Relaxed structures: Zn3SSe2

Films of Zn3SSe2 with (100) faces were cut to different thicknesses. Each has the bulk's composition, and bare surfaces. Indices refer to the conventional cell of the ordered crystal (Cmc21). On the hexagonal axes of the simpler crystal in which S and Se aren't told apart, (100) is of the type {11-20}. The in-plane lattice was held at the bulk's, and all atoms relaxed.

The (100) surface of Zn3SSe2 (Cmc21), 5.9 Å film, relaxed in PBEsol (VASP):
12
Lattice="6.7772 0 0 0 6.4245 0 0 0 16.8685" pbc="T T F"
Se 4.647 2.37 6.334
Se 2.13 5.582 6.334
Zn 4.214 0.117 6.931
Zn 2.564 3.33 6.931
S 1.116 2.326 8.434
Zn 5.65 3.141 8.434
S 5.661 5.538 8.434
Zn 1.127 6.353 8.434
Zn 4.214 0.117 9.938
Zn 2.564 3.33 9.938
Se 4.647 2.37 10.534
Se 2.13 5.582 10.534

The (100) surface of Zn3SSe2 (Cmc21), 11.7 Å film, relaxed in PBEsol (VASP):
24
Lattice="6.7772 0 0 0 6.4245 0 0 0 22.7346" pbc="T T F"
Se 4.615 2.405 6.32
Se 2.163 5.618 6.32
Zn 4.198 0.181 7.017
Zn 2.579 3.393 7.017
Zn 1.084 0.011 8.327
Zn 5.693 3.223 8.327
S 1.1 2.366 8.438
S 5.678 5.579 8.438
Se 4.533 2.357 10.331
Se 2.244 5.569 10.331
Zn 2.204 3.119 10.358
Zn 4.573 6.331 10.358
Se 1.145 2.357 12.404
Zn 5.593 3.119 12.376
Se 5.633 5.569 12.404
Zn 1.185 6.331 12.376
S 4.488 2.366 14.297
S 2.289 5.579 14.297
Zn 4.473 0.011 14.407
Zn 2.305 3.223 14.407
Zn 0.81 0.181 15.717
Zn 5.967 3.393 15.717
Se 1.226 2.405 16.415
Se 5.551 5.618 16.415

The (100) surface of Zn3SSe2 (Cmc21), 17.6 Å film, relaxed in PBEsol (VASP):
36
Lattice="6.7772 0 0 0 6.4245 0 0 0 28.6007" pbc="T T F"
Se 4.618 2.425 6.319
Se 2.159 5.637 6.319
Zn 4.197 0.2 7.008
Zn 2.58 3.412 7.008
Zn 1.085 0.027 8.333
Zn 5.692 3.239 8.333
S 1.1 2.384 8.427
S 5.677 5.596 8.427
Se 4.537 2.377 10.34
Zn 2.211 3.14 10.337
Se 2.24 5.589 10.34
Zn 4.566 6.352 10.337
Se 1.137 2.368 12.373
Zn 5.598 3.138 12.401
Se 5.64 5.58 12.373
Zn 1.179 6.35 12.401
Zn 4.436 0.044 14.3
S 4.492 2.374 14.3
Zn 2.342 3.256 14.3
S 2.285 5.586 14.3
Se 1.137 2.368 16.228
Zn 5.598 3.138 16.2
Se 5.64 5.58 16.228
Zn 1.179 6.35 16.2
Se 4.537 2.377 18.26
Zn 2.211 3.14 18.263
Se 2.24 5.589 18.26
Zn 4.566 6.352 18.263
S 1.1 2.384 20.174
S 5.677 5.596 20.174
Zn 1.085 0.027 20.268
Zn 5.692 3.239 20.268
Zn 4.197 0.2 21.593
Zn 2.58 3.412 21.593
Se 4.618 2.425 22.281
Se 2.159 5.637 22.281
